Relaxed structures: Au5Cu

Films of Au5Cu with (010) faces were cut to different thicknesses. Each has the bulk's composition, and bare surfaces. Indices refer to the conventional cell of the ordered crystal (Amm2). On the hexagonal axes of the simpler crystal in which Cu and Au aren't told apart, (010) is of the type {11-20}. The in-plane lattice was held at the bulk's, and all atoms relaxed.

Au5Cu (Amm2), relaxed in r2SCAN:
{"group": "Amm2", "cell": {"a": 4.718, "b": 2.929, "c": 14.518}, "sites": [["Au", "2a", 0, 0, 0.3437], ["Au", "2a", 0, 0, 0.6603], ["Au", "2b", 0.5, 0, 0.2198], ["Au", "2b", 0.5, 0, 0.5507], ["Au", "2b", 0.5, 0, 0.8881], ["Cu", "2a", 0, 0, 0.0021]]}

Au5Cu (Amm2), relaxed in PBEsol:
{"group": "Amm2", "cell": {"a": 4.672, "b": 2.892, "c": 14.413}, "sites": [["Au", "2a", 0, 0, 0.3388], ["Au", "2a", 0, 0, 0.6578], ["Au", "2b", 0.5, 0, 0.1117], ["Au", "2b", 0.5, 0, 0.449], ["Au", "2b", 0.5, 0, 0.78], ["Cu", "2a", 0, 0, 0.9981]]}

The (010) surface of Au5Cu (Amm2), 4.3 Å film, relaxed in r2SCAN:
18
Lattice="14.5298 0 0 0 4.7199 0 0 0 15.8431" pbc="T T F"
Au 2.416 0 6.506
Au 12.306 0 6.521
Au 3.918 2.36 6.495
Au 8.729 2.36 6.487
Au 13.701 2.36 6.482
Cu 7.401 0 6.732
Cu 0.079 0 7.922
Au 4.96 0 7.922
Au 9.745 0 7.922
Au 1.498 2.36 7.922
Au 6.39 2.36 7.922
Au 11.241 2.36 7.922
Cu 7.401 0 9.112
Au 2.416 0 9.337
Au 12.306 0 9.323
Au 3.918 2.36 9.348
Au 8.729 2.36 9.356
Au 13.701 2.36 9.361

The (010) surface of Au5Cu (Amm2), 4.3 Å film, relaxed in PBEsol:
18
Lattice="14.4049 0 0 0 4.6714 0 0 0 15.8431" pbc="T T F"
Au 2.387 0 6.521
Au 12.183 0 6.537
Au 3.897 2.336 6.513
Au 8.672 2.336 6.512
Au 13.591 2.336 6.502
Cu 7.324 0 6.737
Cu 0.069 0 7.922
Au 4.897 0 7.922
Au 9.658 0 7.922
Au 1.498 2.336 7.922
Au 6.341 2.336 7.922
Au 11.156 2.336 7.922
Cu 7.324 0 9.106
Au 2.387 0 9.322
Au 12.183 0 9.306
Au 3.897 2.336 9.33
Au 8.672 2.336 9.331
Au 13.591 2.336 9.341

The (010) surface of Au5Cu (Amm2), 5.7 Å film, relaxed in r2SCAN:
24
Lattice="14.5298 0 0 0 4.7199 0 0 0 17.2647" pbc="T T F"
Au 9.924 0 5.443
Au 8.577 2.36 5.52
Au 11.268 2.36 5.887
Au 12.439 0 6.599
Au 6.21 2.36 6.721
Cu 7.712 0 6.78
Au 13.593 2.36 7.278
Au 5.128 0 7.512
Au 3.771 2.36 7.931
Cu 0.025 0 8.039
Au 8.465 2.36 8.339
Au 2.546 0 8.568
Au 9.811 0 8.696
Au 1.2 2.36 8.925
Cu 7.289 0 9.225
Au 11.036 2.36 9.334
Au 12.392 0 9.752
Au 6.329 2.36 9.986
Cu 0.447 0 10.484
Au 13.474 2.36 10.544
Au 5.174 0 10.666
Au 4.003 2.36 11.378
Au 1.312 2.36 11.745
Au 2.659 0 11.822

The (010) surface of Au5Cu (Amm2), 5.7 Å film, relaxed in PBEsol:
24
Lattice="14.4049 0 0 0 4.6714 0 0 0 17.2647" pbc="T T F"
Au 8.588 2.336 5.354
Au 9.907 0 5.735
Cu 7.412 0 6.139
Au 11.115 2.336 6.417
Au 6.216 2.336 6.56
Au 4.99 0 7.107
Au 12.314 0 7.086
Au 3.733 2.336 7.714
Au 13.484 2.336 7.73
Au 8.56 2.336 8.148
Au 2.565 0 8.428
Cu 0.002 0 8.63
Cu 7.204 0 8.635
Au 9.768 0 8.836
Au 1.358 2.336 9.117
Au 6.282 2.336 9.535
Au 10.935 2.336 9.551
Au 5.111 0 10.178
Au 12.193 0 10.158
Au 13.418 2.336 10.705
Au 3.913 2.336 10.848
Cu 0.21 0 11.126
Au 2.705 0 11.529
Au 1.386 2.336 11.911

The (010) surface of Au5Cu (Amm2), 7.1 Å film, relaxed in r2SCAN:
30
Lattice="14.5298 0 0 0 4.7199 0 0 0 18.6862" pbc="T T F"
Au 13.732 2.36 6.431
Au 2.408 0 6.526
Au 12.331 0 6.531
Au 3.937 2.36 6.495
Au 8.745 2.36 6.532
Cu 7.39 0 6.878
Au 4.947 0 7.737
Au 11.286 2.36 7.704
Cu 0.043 0 7.833
Au 9.733 0 7.823
Au 1.526 2.36 7.788
Au 6.412 2.36 7.846
Au 2.218 0 9.343
Cu 7.199 0 9.343
Au 12.215 0 9.343
Au 3.997 2.36 9.343
Au 8.89 2.36 9.343
Au 13.751 2.36 9.343
Au 6.412 2.36 10.84
Cu 0.043 0 10.853
Au 4.947 0 10.949
Au 9.733 0 10.864
Au 1.526 2.36 10.898
Au 11.286 2.36 10.982
Cu 7.39 0 11.809
Au 2.408 0 12.161
Au 12.331 0 12.155
Au 3.937 2.36 12.192
Au 8.745 2.36 12.155
Au 13.732 2.36 12.255

The (010) surface of Au5Cu (Amm2), 7.1 Å film, relaxed in PBEsol:
30
Lattice="14.4049 0 0 0 4.6714 0 0 0 18.6862" pbc="T T F"
Au 2.379 0 6.545
Au 3.909 2.336 6.519
Au 13.622 2.336 6.474
Au 12.222 0 6.566
Au 8.687 2.336 6.557
Cu 7.304 0 6.886
Au 4.877 0 7.806
Au 9.637 0 7.838
Au 1.527 2.336 7.823
Au 11.196 2.336 7.758
Cu 0.039 0 7.89
Au 6.362 2.336 7.853
Au 2.246 0 9.343
Cu 7.158 0 9.343
Au 12.079 0 9.343
Au 3.978 2.336 9.343
Au 8.798 2.336 9.343
Au 13.633 2.336 9.343
Cu 0.039 0 10.796
Au 9.637 0 10.848
Au 6.362 2.336 10.833
Au 4.877 0 10.88
Au 1.527 2.336 10.863
Au 11.196 2.336 10.928
Cu 7.304 0 11.8
Au 2.379 0 12.142
Au 12.222 0 12.121
Au 8.687 2.336 12.13
Au 3.909 2.336 12.168
Au 13.622 2.336 12.212

The (010) surface of Au5Cu (Amm2), 8.5 Å film, relaxed in r2SCAN:
36
Lattice="14.5298 0 0 0 4.7199 0 0 0 20.1078" pbc="T T F"
Au 8.744 2.36 6.4
Au 12.463 0 6.542
Au 3.873 2.36 6.503
Au 13.84 2.36 6.487
Au 2.331 0 6.623
Cu 7.375 0 6.833
Au 11.307 2.36 7.547
Au 9.791 0 7.598
Au 4.924 0 7.685
Au 6.386 2.36 7.698
Au 1.563 2.36 7.936
Cu 0.049 0 8.03
Au 8.87 2.36 9.185
Cu 7.155 0 9.324
Au 12.163 0 9.398
Au 4.016 2.36 9.431
Au 13.765 2.36 9.435
Au 2.238 0 9.533
Au 9.503 0 10.575
Au 4.898 0 10.71
Au 6.5 2.36 10.673
Au 11.281 2.36 10.677
Cu 14.42 0 10.784
Au 1.605 2.36 10.923
Cu 7.314 0 12.077
Au 8.828 2.36 12.172
Au 12.189 0 12.423
Au 13.651 2.36 12.41
Au 2.526 0 12.51
Au 4.042 2.36 12.56
Cu 0.11 0 13.275
Au 9.596 0 13.485
Au 5.199 0 13.566
Au 6.575 2.36 13.621
Au 11.138 2.36 13.605
Au 1.479 2.36 13.708

The (010) surface of Au5Cu (Amm2), 8.5 Å film, relaxed in PBEsol:
36
Lattice="14.4049 0 0 0 4.6714 0 0 0 20.1078" pbc="T T F"
Au 3.868 2.336 6.531
Au 8.687 2.336 6.463
Au 13.694 2.336 6.52
Au 2.331 0 6.626
Au 12.311 0 6.576
Cu 7.293 0 6.868
Au 9.683 0 7.679
Au 6.341 2.336 7.749
Au 11.212 2.336 7.661
Au 4.863 0 7.781
Au 1.552 2.336 7.924
Cu 0.049 0 8.016
Au 8.786 2.336 9.229
Cu 7.124 0 9.354
Au 12.053 0 9.386
Au 3.988 2.336 9.412
Au 13.645 2.336 9.414
Au 2.249 0 9.49
Au 9.452 0 10.618
Au 4.851 0 10.722
Au 6.442 2.336 10.694
Au 11.19 2.336 10.696
Cu 14.327 0 10.754
Au 1.583 2.336 10.879
Cu 7.251 0 12.092
Au 8.755 2.336 12.184
Au 12.066 0 12.327
Au 2.48 0 12.429
Au 4.01 2.336 12.447
Au 13.544 2.336 12.359
Cu 0.091 0 13.24
Au 5.108 0 13.532
Au 9.533 0 13.481
Au 1.484 2.336 13.645
Au 6.492 2.336 13.588
Au 11.071 2.336 13.577
